Relaxed structures: ZrS2

The amount of V in a sheet of ZrS2 was varied, by putting it in place of one Zr atom in cells of 48, 27 and 12 atoms. In each cell the atoms and the in-plane lattice relaxed.

V substituting for Zr in a sheet of ZrS2, 6.25% V, spin-polarized, relaxed in r2SCAN:
48
Lattice="-14.6904 0 0 7.3452 -12.7223 0 0 0 15.9103" pbc="T T F"
S -3.682 -10.607 6.513
S 0 -10.599 6.523
S 3.682 -10.607 6.513
S -9.181 -7.443 6.512
S -5.509 -7.443 6.512
S -1.834 -7.423 6.523
S 1.834 -7.423 6.523
S -11.037 -4.23 6.512
S -7.345 -4.241 6.505
S -3.654 -4.23 6.512
S 0 -4.23 6.513
S -9.201 -1.049 6.512
S -5.49 -1.049 6.512
S -7.345 -10.734 6.561
S -12.969 -0.994 6.561
S -1.722 -0.994 6.561
Zr -7.345 -6.37 7.941
Zr -9.19 -3.176 7.941
Zr -5.501 -3.176 7.941
Zr -5.531 -9.579 7.955
Zr 5.531 -9.579 7.955
Zr -1.844 -9.546 7.969
Zr 1.844 -9.546 7.969
Zr -3.673 -6.361 7.955
Zr 0 -6.352 7.969
Zr 3.673 -6.361 7.955
Zr -1.815 -3.143 7.955
Zr 1.815 -3.143 7.955
Zr -11.061 0 7.955
Zr -7.345 0 7.955
Zr -3.629 0 7.955
V 0 0 7.955
S -5.624 -11.728 9.349
S 5.624 -11.728 9.349
S 0 -1.988 9.349
S -1.855 -11.673 9.398
S 1.855 -11.673 9.398
S -7.345 -8.492 9.397
S -3.691 -8.493 9.398
S 0 -8.482 9.405
S 3.691 -8.493 9.398
S -9.179 -5.3 9.387
S -5.511 -5.3 9.387
S -1.836 -5.279 9.398
S 1.836 -5.279 9.398
S -11.027 -2.115 9.397
S -7.345 -2.123 9.387
S -3.663 -2.115 9.397

V substituting for Zr in a sheet of ZrS2, 6.25% V, spin-polarized, relaxed in PBEsol:
48
Lattice="-14.4374 0 0 7.2187 -12.5032 0 0 0 15.9103" pbc="T T F"
S -7.219 -10.566 6.544
S -3.623 -10.427 6.494
S 0 -10.417 6.506
S 3.623 -10.427 6.494
S -9.023 -7.318 6.5
S -5.415 -7.318 6.5
S -1.803 -7.295 6.506
S 1.803 -7.295 6.506
S -10.849 -4.155 6.5
S -7.219 -4.168 6.497
S -3.588 -4.155 6.5
S 0 -4.151 6.494
S -12.76 -0.969 6.544
S -9.045 -1.03 6.5
S -5.392 -1.03 6.5
S -1.678 -0.969 6.544
Zr -7.219 -6.263 7.946
Zr -9.034 -3.12 7.946
Zr -5.404 -3.12 7.946
Zr -5.439 -9.421 7.955
Zr -1.815 -9.383 7.965
Zr 1.815 -9.383 7.965
Zr 5.439 -9.421 7.955
Zr -3.609 -6.252 7.955
Zr 3.609 -6.252 7.955
Zr 0 -6.24 7.965
Zr -1.78 -3.082 7.955
Zr 1.78 -3.082 7.955
Zr -10.878 0 7.955
Zr -7.219 0 7.955
Zr -3.559 0 7.955
V 0 0 7.955
S -5.541 -11.534 9.366
S -1.826 -11.473 9.41
S 1.826 -11.473 9.41
S 5.541 -11.534 9.366
S -7.219 -8.352 9.416
S -3.631 -8.348 9.41
S 0 -8.335 9.413
S 3.631 -8.348 9.41
S -9.022 -5.209 9.404
S -5.416 -5.209 9.404
S -1.804 -5.185 9.41
S 1.804 -5.185 9.41
S -10.842 -2.076 9.416
S -7.219 -2.086 9.404
S -3.595 -2.076 9.416
S 0 -1.937 9.366

V substituting for Zr in a sheet of ZrS2, 11.1% V, spin-polarized, relaxed in r2SCAN:
27
Lattice="-10.976 0 0 5.488 -9.5055 0 0 0 15.9103" pbc="T T F"
S -1.831 -7.394 6.514
S 1.831 -7.394 6.514
S -7.328 -4.231 6.506
S -3.648 -4.231 6.506
S 0 -4.222 6.514
S -5.488 -1.043 6.506
S -5.488 -7.52 6.56
S -9.256 -0.993 6.56
S -1.72 -0.993 6.56
Zr -5.488 -3.168 7.929
Zr -3.675 -6.365 7.955
Zr 3.675 -6.365 7.955
Zr 0 -6.337 7.982
Zr -1.813 -3.14 7.955
Zr 1.813 -3.14 7.955
Zr -7.35 0 7.955
Zr -3.626 0 7.955
V 0 0 7.955
S -3.768 -8.513 9.35
S 0 -8.462 9.404
S 3.768 -8.513 9.35
S -5.488 -5.283 9.396
S -1.84 -5.274 9.404
S 1.84 -5.274 9.404
S -7.319 -2.111 9.396
S -3.657 -2.111 9.396
S 0 -1.986 9.35

V substituting for Zr in a sheet of ZrS2, 11.1% V, spin-polarized, relaxed in PBEsol:
27
Lattice="-10.7758 0 0 5.3879 -9.3321 0 0 0 15.9103" pbc="T T F"
S -5.388 -7.399 6.541
S -1.801 -7.261 6.493
S 1.801 -7.261 6.493
S -7.196 -4.154 6.496
S -3.58 -4.154 6.496
S 0 -4.142 6.493
S -9.102 -0.967 6.541
S -5.388 -1.023 6.496
S -1.674 -0.967 6.541
Zr -5.388 -3.111 7.936
Zr -3.611 -6.255 7.955
Zr 3.611 -6.255 7.955
Zr 0 -6.221 7.975
Zr -1.777 -3.077 7.955
Zr 1.777 -3.077 7.955
Zr -7.223 0 7.955
Zr -3.553 0 7.955
V 0 0 7.955
S -3.714 -8.366 9.37
S 3.714 -8.366 9.37
S 0 -8.309 9.414
S -5.388 -5.191 9.417
S -1.808 -5.178 9.414
S 1.808 -5.178 9.414
S -7.189 -2.071 9.417
S -3.587 -2.071 9.417
S 0 -1.933 9.37

V substituting for Zr in a sheet of ZrS2, 25% V, spin-polarized, relaxed in r2SCAN:
12
Lattice="-7.2128 0 0 3.6064 -6.2465 0 0 0 15.9103" pbc="T T F"
S -3.606 -4.268 6.543
S 0 -4.164 6.483
S -5.499 -0.989 6.543
S -1.714 -0.989 6.543
Zr -1.803 -3.123 7.955
Zr 1.803 -3.123 7.955
Zr -3.606 0 7.955
V 0 0 7.955
S -1.893 -5.257 9.367
S 1.893 -5.257 9.367
S -3.606 -2.082 9.427
S 0 -1.979 9.367

V substituting for Zr in a sheet of ZrS2, 25% V, spin-polarized, relaxed in PBEsol:
12
Lattice="-7.0628 0 0 3.5314 -6.1166 0 0 0 15.9103" pbc="T T F"
S -3.531 -4.195 6.526
S 0 -4.078 6.457
S -5.399 -0.961 6.526
S -1.664 -0.961 6.526
Zr -1.766 -3.058 7.955
Zr 1.766 -3.058 7.955
Zr -3.531 0 7.955
V 0 0 7.955
S -1.867 -5.156 9.384
S 1.867 -5.156 9.384
S 0 -1.922 9.384
S -3.531 -2.039 9.453
